Relaxed structures: Ge4SSeTe2

One point defect at a time was put into strained Ge4SSeTe2: Te-on-Se antisite; Se-on-Te antisite (site 1 of 2); Se interstitial. The perfect cell has 32 atoms. Its lattice was held, and the atoms relaxed.

Ge4SSeTe2 (Pm), under -1.5% of biaxial strain in the (010) plane (on the ordered crystal's own axes), relaxed in PBEsol (GPAW):
{"group": "Pm", "cell": {"a": 4.089, "b": 4.033, "c": 11.285, "beta": 92.46}, "sites": [["Ge", "1a", 0.0015, 0, 0.9863], ["Ge", "1a", 0.9951, 0, 0.5082], ["Ge", "1b", 0.4676, 0.5, 0.2403], ["Ge", "1b", 0.5564, 0.5, 0.7594], ["S", "1a", 0.9471, 0, 0.7662], ["Se", "1b", 0.4335, 0.5, 0.0079], ["Te", "1a", 0.9512, 0, 0.2607], ["Te", "1b", 0.4795, 0.5, 0.5131]]}

A neutral Te-on-Se antisite in Ge4SSeTe2 (Pm), under -1.5% of biaxial strain in the (010) plane (on the ordered crystal's own axes), 32-atom cell, relaxed in PBEsol (GPAW):
32
Lattice="-0.3688 8.1691 0 0.1844 -4.0846 -8.0659 -11.1006 -4.1083 0" pbc="T T T"
Te -8.34 -0.202 -8.064
Ge -0.159 0.004 -8.056
S -2.64 -0.211 -8.042
Te -10.909 -6.385 -6.049
Se -11.09 -2.34 -6.049
Ge -8.475 -2.177 -6.049
Te -5.456 -2.133 -6.049
Ge -2.698 -1.776 -6.049
Ge -8.515 1.919 -6.049
Te -5.528 1.948 -6.049
Ge -2.779 2.261 -6.049
S -2.64 -0.211 -4.057
Te -8.143 -4.284 -4.031
Te -8.34 -0.202 -4.035
Ge -5.558 -0.029 -4.029
Ge -0.159 0.004 -4.043
S -2.813 3.824 -3.986
Ge -5.73 4.058 -4.031
Ge -0.353 4.009 -3.932
Se -11.28 1.762 -2.053
Se -11.096 -2.323 -1.98
Ge -8.479 -2.176 -2.006
Te -5.408 -2.132 -2.019
Ge -2.644 -1.842 -2.039
Ge -8.663 1.908 -2.027
Te -5.592 1.953 -2.014
Ge -2.828 2.243 -1.994
Ge -0.169 -0.076 -0.101
S -2.629 -0.261 -0.047
Te -8.327 -0.199 -0.002
Ge -5.545 -0.027 -0.002
Ge -5.742 4.055 -0.004

A neutral Se-on-Te antisite (site 1 of 2) in Ge4SSeTe2 (Pm), under -1.5% of biaxial strain in the (010) plane (on the ordered crystal's own axes), 32-atom cell, relaxed in PBEsol (GPAW):
32
Lattice="-0.3688 8.1691 0 0.1844 -4.0846 -8.0659 -11.1006 -4.1083 0" pbc="T T T"
Te -8.143 -4.3 -8.063
S -2.45 -4.331 -8.059
Ge 0.028 -4.1 -8.055
Te -8.321 -0.206 -8.065
S -2.626 -0.216 -8.059
Ge -5.356 -4.16 -8.024
Ge -5.542 0.062 -8.01
Se -10.872 -6.429 -6.049
Se -11.119 -2.331 -6.049
Ge -8.496 -2.189 -6.049
Te -5.394 -2.13 -6.049
Ge -2.635 -1.82 -6.049
Ge -8.637 1.886 -6.049
Se -5.533 1.95 -6.049
Ge -2.921 2.214 -6.049
Ge -5.542 0.062 -4.089
Ge -5.725 4.009 -4.075
Te -8.143 -4.3 -4.035
Te -8.321 -0.206 -4.034
S -2.626 -0.216 -4.04
Ge -0.155 0.009 -4.031
S -2.819 3.838 -4.04
Ge -0.34 4.069 -4.044
Te -5.401 -2.131 -2.082
Se -11.091 -2.345 -2.012
Ge -8.477 -2.194 -2.015
Ge -2.642 -1.814 -2.023
Se -11.276 1.739 -2.021
Ge -8.661 1.89 -2.018
Te -5.586 1.954 -1.951
Ge -2.826 2.271 -2.01
Ge -0.339 4.093 -0.002

A neutral Se interstitial in Ge4SSeTe2 (Pm), under -1.5% of biaxial strain in the (010) plane (on the ordered crystal's own axes), 32-atom cell, relaxed in PBEsol (GPAW):
33
Lattice="-0.3688 8.1691 0 0.1844 -4.0846 -8.0659 -11.1006 -4.1083 0" pbc="T T T"
Ge -0.438 3.778 -8.055
Ge -5.695 -0.099 -8.04
S -2.484 -4.882 -7.797
Ge -11.034 -4.376 -7.705
S -3.227 -0.103 -7.379
Se 0.026 -2.354 -6.2
Se -0.176 1.755 -6.159
Ge -8.503 -2.259 -6.132
Ge -8.711 1.817 -6.123
Te -5.838 2.065 -6.11
Ge -2.714 -2.341 -6.031
Te -5.683 -2.073 -6.022
Ge -2.941 1.815 -5.918
S -2.643 -0.672 -4.246
S -3.08 4.102 -4.187
Te -8.318 -4.257 -4.147
Te -8.586 -0.172 -4.138
Ge -5.748 -0.046 -4.051
Ge -0.206 -0.285 -4.048
Ge -5.856 3.959 -3.991
Ge -0.548 3.853 -3.899
Ge -2.855 -2.302 -2.494
Se -0.292 1.604 -2.199
Se -0.302 5.967 -2.23
Ge -8.717 -2.302 -2.094
Ge -8.82 1.841 -2.119
Se -6.058 2.194 -2.062
Te -5.637 -2.03 -2.018
Te -3.516 1.456 -2.025
Ge -2.185 3.74 -1.247
Te -8.534 -0.173 -0.125
Ge -4.955 -0.048 -0.08
Te -8.776 3.905 -0.104
